Sr4Pt2AuZn (P-6m2)

This crystal was modelled from Ba4Rh2AuZn (P-6m2) by replacing Rh by Pt, then replacing Ba by Sr.

r2SCAN: meta-GGA DFT (our DFT code), gave the structure
HSE06: hybrid DFT (our DFT code), at the r2SCAN geometry
PBEsol: plane-wave DFT (our DFT code), relaxed for itself
PET-OMat-S: machine-learned potential, relaxed for itself

Computing times, on virtual CPUs of a shared AMD EPYC server
Method | k-points | One run
r2SCAN (our DFT code) | 10×10×3 | 99 s on 1 CPU
r2SCAN (VASP) | 10×10×3 | not given
PBEsol (our DFT code) | 10×10×3 | 58 s on 1 CPU
r2SCAN+SOC (our DFT code) | 10×10×3 | 2.2 min on 2 CPUs
HSE06 (our DFT code) | 10×10×3 | 63 s on 12 CPUs
PET-OMat-S | n/a | under 1 s on 1 CPU
One run is the wall time to compute the 8-atom cell from scratch, at fixed geometry with those k-points, plus any analysis of its bands, orbitals and charges, which differs between methods.

HSE06 tends to make a metal's bands too wide and its moments too large, so a GGA is often nearer to measurement. The density of states is a broadened average over interpolated bands, and can be 20% or more from the value at the Fermi level itself.

Hexagonal, P-6m2 (No. 187), with a = 4.541 Å, c = 15.436 Å
Zn 1b (0, 0, 1/2)
Pt 1c (1/3, 2/3, 0), 1d (1/3, 2/3, 1/2)
Sr 2i (2/3, 1/3, 0.3751), 2g (0, 0, 0.1230)
Au 1e (2/3, 1/3, 0)

At 0 K, PET-OMat-S finds no imaginary vibration in a supercell of 32 atoms.

Property | Method and value
Formation energy (eV/atom) | r2SCAN gives −0.651, PBEsol gives −0.552, PET-OMat-S gives −0.608
Volume per atom (Å³) | r2SCAN gives 34.45, PBEsol gives 33.15, PET-OMat-S gives 34.95
Bulk modulus (GPa) | PET-OMat-S gives 26
Density of states within 0.4 eV of E_F (states/eV per atom) | r2SCAN gives 0.57, HSE06 gives 0.48, PBEsol gives 0.61

It has no band gap in r2SCAN. It has none in HSE06 either.